Cubic Ba4NiZn from first principles

The starting structure is that of MgLa4Ir (F-43m), with Ir replaced by Ni, La replaced by Ba, and Mg replaced by Zn.

VASP relaxed the atoms and the lattice in PBE, with PBE PAW potentials (Ni_pv, Zn, Ba_sv_GW), a 520 eV cutoff, Gaussian smearing of 0.1 eV and 3×3×3 k-points along the computed cell's own vectors. The spins are collinear and spin–orbit coupling is left out, so no moment has an orbital part. An atom's moment is the part within a sphere round it, so the atoms' moments needn't add up to the cell's.

Computing times, on virtual CPUs of a shared Intel Xeon server
Method | k-points | Work | Runs | Total CPU time
PBE (VASP) | 3×3×3 | 1 cell of 24 atoms, relaxed | 4 | 8.7 h
A total includes any relaxation, mostly from another method's geometry, and further runs for band edges, spin states, other properties or references, whose cells and meshes can differ.

The PBE formation energy is against the pure elements, each relaxed by the same method, and has no fitted corrections. In a test on known compounds, such values lay typically 0.05 eV per atom from measured enthalpies, and over 0.18 in one case of ten. It doesn't show whether the crystal is stable against other compounds.

The crystal is cubic (F-43m). Its 24-atom cell in extended XYZ format, in Å:
24
Lattice="0 7.7191 7.7191 7.7191 0 7.7191 7.7191 7.7191 0" pbc="T T T"
Ni 1.706 6.013 6.013
Ni 6.013 6.013 1.706
Ni 6.013 1.706 6.013
Ni 1.706 1.706 1.706
Zn 10.538 10.538 10.538
Zn 10.538 12.619 12.619
Zn 12.619 12.619 10.538
Zn 12.619 10.538 12.619
Ba 7.719 4.785 7.719
Ba 3.86 3.86 6.868
Ba 7.719 10.653 7.719
Ba 3.86 0.851 3.86
Ba 6.868 3.86 3.86
Ba 7.719 7.719 10.653
Ba 13.961 9.196 9.196
Ba 9.196 9.196 13.961
Ba 0.851 3.86 3.86
Ba 13.961 13.961 13.961
Ba 10.653 7.719 7.719
Ba 3.86 3.86 0.851
Ba 9.196 13.961 9.196
Ba 4.785 7.719 7.719
Ba 3.86 6.868 3.86
Ba 7.719 7.719 4.785

Spin moments in μB, in the same order of atoms:
PBE: 0.00 0.00 0.00 0.00 0.00 0.00 0.00 0.00 0.01 0.01 0.01 0.01 0.01 0.01 0.00 0.00 0.01 0.00 0.01 0.01 0.00 0.01 0.01 0.01

Property | Method and value
Net spin moment of the 24-atom cell | PBE gives 0.95 μB
Formation energy | PBE gives 0.015 eV/atom
Volume | PBE gives 38.33 Å³ per atom

In PBE the state given has no atom with a moment of 0.1 μB or more, and no gap or one of under 0.1 eV. Its spins started with sizes of 1.5 μB on Ni. The crystal was first relaxed from a start with parallel spins, and two other patterns of signs were then tried at that geometry. Both ended with much the same moments as the first. An order that wasn't tried may lie lower. The relaxation kept the symmetry of the atoms and their starting spins. Any distortions of under 0.02 Å were then averaged out.